SrCa3Al4O10 (P1)

SrCa3Al4O10 was modelled from Ca2Al2O5 (Ima2) by replacing 25% of the Ca by Sr in an ordered pattern.

How was it computed?
Structure relaxed by HSE06 in the program VASP. Also run on that structure: the hybrid TPSSh (VASP). Relaxed separately: r2SCAN (VASP) and the machine-learned potential SevenNet-0.

Computing times, on virtual CPUs of a shared AMD EPYC server
Method | k-points | One run
HSE06 (VASP) | 3×3×3 | 32 min on 16 CPUs
r2SCAN (VASP) | 4×4×4 | 4.5 min on 4 CPUs
TPSSh (VASP) | 2×2×2 | 3 min on 12 CPUs
SevenNet-0 | n/a | under 1 s on 1 CPU
One run is the wall time to compute the 18-atom cell from scratch, at fixed geometry with those k-points, plus any analysis of its bands, orbitals and charges, which differs between methods. Semilocal runs correct the energies, forces and stresses of HSE06 (VASP) for a coarse k-mesh, and a single run's time leaves them out.

TPSSh is a global hybrid on the meta-GGA TPSS. The HSE06 k-mesh is coarse, which can put its gap about 0.05 eV off.

Where are the atoms?
The crystal is triclinic (P1). Its primitive cell in extended XYZ format, in Å:
18
Lattice="-0.0137 0.0043 5.2722 -0.0201 5.436 0.0045 -7.3175 2.7468 2.6571" pbc="T T T"
O -3.684 6.209 4.604
O -3.532 1.936 1.938
O -7.251 6.805 3.958
O -0.18 1.37 1.291
O -0.187 1.349 3.909
O -7.246 6.833 6.558
O -5.184 3.078 5.215
O -2.11 5.108 2.54
O -2.064 3.024 5.122
O -5.287 5.273 2.529
Al -0.131 5.432 2.601
Al -0.076 2.727 5.228
Al -3.664 5.857 2.851
Al -3.627 2.323 5.476
Sr -5.674 2.841 2.644
Ca -1.615 5.305 5.261
Ca -1.563 2.847 2.634
Ca -5.781 5.338 5.282

Sr has 8 O at 2.43 to 2.76 Å; Ca has 8 O at 2.28 to 2.83 Å.

What does the calculation predict?
Method | Band gap (eV) | Formation energy (eV/atom) | Volume per atom (Å³) | Harmonic-mean electron mass (m_e)
HSE06 | 5.18 | −3.137 | 11.62 | n/a
r2SCAN | 4.13 | −3.327 | 11.62 | 0.479
SevenNet-0 | n/a | −3.039 | 11.95 | n/a
TPSSh | 4.60 | n/a | n/a | n/a

In HSE06 the gap is direct; the valence edge is mainly O p; the conduction edge is mainly O s and Al s.